Relaxed structures: Co3NiSi8

Biaxial strain was applied to Co3NiSi8 in the (10-10) plane. Positive strain is tensile. Indices refer to the conventional cell of the ordered crystal (R-3m). On the cubic axes of the simpler crystal in which Co and Ni aren't told apart, (10-10) is of the type {211}. The atoms and the rest of the lattice relaxed, so that the only stress is the imposed one.

Co3NiSi8 (R-3m), -2% biaxial strain in the (10-10) plane, relaxed in PBE (VASP):
{"group": "C2/m", "cell": {"a": 6.693, "b": 3.718, "c": 12.346, "beta": 99.66}, "sites": [["Co", "2a", 0, 0, 0], ["Co", "4i", 0.2495, 0.5, 0.2507], ["Ni", "2d", 0, 0.5, 0.5], ["Si", "4i", 0.0593, 0, 0.1871], ["Si", "4i", 0.0621, 0.5, 0.693], ["Si", "4i", 0.1898, 0.5, 0.0612], ["Si", "4i", 0.1912, 0, 0.5643]]}

Co3NiSi8 (R-3m), -1% biaxial strain in the (10-10) plane, relaxed in PBE (VASP):
{"group": "C2/m", "cell": {"a": 6.632, "b": 3.756, "c": 12.477, "beta": 99.79}, "sites": [["Co", "2a", 0, 0, 0], ["Co", "4i", 0.2498, 0.5, 0.2508], ["Ni", "2d", 0, 0.5, 0.5], ["Si", "4i", 0.0606, 0, 0.1864], ["Si", "4i", 0.0632, 0.5, 0.6925], ["Si", "4i", 0.1886, 0.5, 0.0619], ["Si", "4i", 0.1898, 0, 0.5649]]}

Co3NiSi8 (R-3m), +1% biaxial strain in the (10-10) plane, relaxed in PBE (VASP):
{"group": "C2/m", "cell": {"a": 6.513, "b": 3.832, "c": 12.747, "beta": 100.25}, "sites": [["Co", "2a", 0, 0, 0], ["Co", "4i", 0.2493, 0, 0.749], ["Ni", "2d", 0, 0.5, 0.5], ["Si", "4i", 0.0631, 0, 0.185], ["Si", "4i", 0.0648, 0.5, 0.6913], ["Si", "4i", 0.1864, 0.5, 0.0634], ["Si", "4i", 0.1872, 0, 0.5661]]}

Co3NiSi8 (R-3m), +2% biaxial strain in the (10-10) plane, relaxed in PBE (VASP):
{"group": "C2/m", "cell": {"a": 6.457, "b": 3.87, "c": 12.882, "beta": 100.5}, "sites": [["Co", "2a", 0, 0, 0], ["Co", "4i", 0.2488, 0, 0.7489], ["Ni", "2d", 0, 0.5, 0.5], ["Si", "4i", 0.0644, 0, 0.1843], ["Si", "4i", 0.0656, 0.5, 0.6908], ["Si", "4i", 0.1853, 0.5, 0.0641], ["Si", "4i", 0.186, 0, 0.5668]]}

Co3NiSi8 (R-3m), +2% biaxial strain in the (10-10) plane, other dimensions held, relaxed in PBE (VASP):
{"group": "C2/m", "cell": {"a": 6.571, "b": 3.87, "c": 12.856, "beta": 99.81}, "sites": [["Co", "2a", 0, 0, 0], ["Co", "4i", 0.2495, 0, 0.749], ["Ni", "2d", 0, 0.5, 0.5], ["Si", "4i", 0.0634, 0, 0.1849], ["Si", "4i", 0.0657, 0.5, 0.6916], ["Si", "4i", 0.1859, 0.5, 0.0634], ["Si", "4i", 0.1868, 0, 0.5663]]}
